Computed properties of DyCuP2 (I-4m2)

This crystal was built from YNiP2 (I-4m2) by replacing Ni by Cu, then replacing Y by Dy.

Method
The geometry is from PBEsol (VASP, 500 eV cutoff) under symmetry constraints. Single-point runs followed with the hybrid HSE06 (our DFT code). Values from the machine-learned potential PET-OMat-S follow a separate relaxation.

Computing times, on virtual CPUs of a shared AMD EPYC server
Method | k-points | One run
PBEsol (VASP) | 10×10×10 | not given
r2SCAN (VASP) | 10×10×10 | not given
HSE06 (our DFT code) | 8×8×8 | 2.8 min on 6 CPUs
PET-OMat-S | n/a | under 1 s on 1 CPU
One run is the wall time to compute the 4-atom cell from scratch, at fixed geometry with those k-points, plus any analysis of its bands, orbitals and charges, which differs between methods.

The formation energy's elemental references include orthorhombic P. PBEsol: Without U the 4f levels lie too near the Fermi level. HSE06: An open 4f shell can settle in one of several states, which need not be the lowest. HSE06 tends to make a metal's bands too wide and its moments too large, so a GGA is often nearer to measurement. The density of states is a broadened average over interpolated bands, and can be 20% or more from the value at the Fermi level itself. Bulk DyCuP2 was computed with parallel spins. At its relaxed geometry under PBEsol, the lower of two antiparallel starts ends within 15 meV per magnetic atom, so the true order is left open.

Structure
The crystal is tetragonal (I-4m2). Its primitive cell in fractional coordinates:
a, b, c = 3.822, 3.822, 5.395 Å; α, β, γ = 110.74°, 69.26°, 90°
P 0.3811 0.6189 0.2379
P 0.6189 0.3811 0.7621
Cu 0.25 0.25 0.5
Dy 0 0 0

Properties
Property | PBEsol | HSE06 | PET-OMat-S
Formation energy (eV/atom) | −0.883 | n/a | −0.815
Spin moment per atom (μB) | 1.16 | 1.25 | n/a
Volume per atom (Å³) | 17.05 | n/a | 17.69
Bulk modulus (GPa) | n/a | n/a | 100
Density of states at E_F (states/eV per atom) | 1.65 | 0.20 | n/a

It has no band gap in PBEsol, and the states at the Fermi level are mainly Dy f. It has none in HSE06 either. In our DFT code, PBEsol gives a density of states at E_F of 2.00 states/eV per atom. r2SCAN-L in the program VASP has no result, as it failed a test of convergence.

Stability
At 0 K, PET-OMat-S finds no imaginary vibration in a supercell of 32 atoms.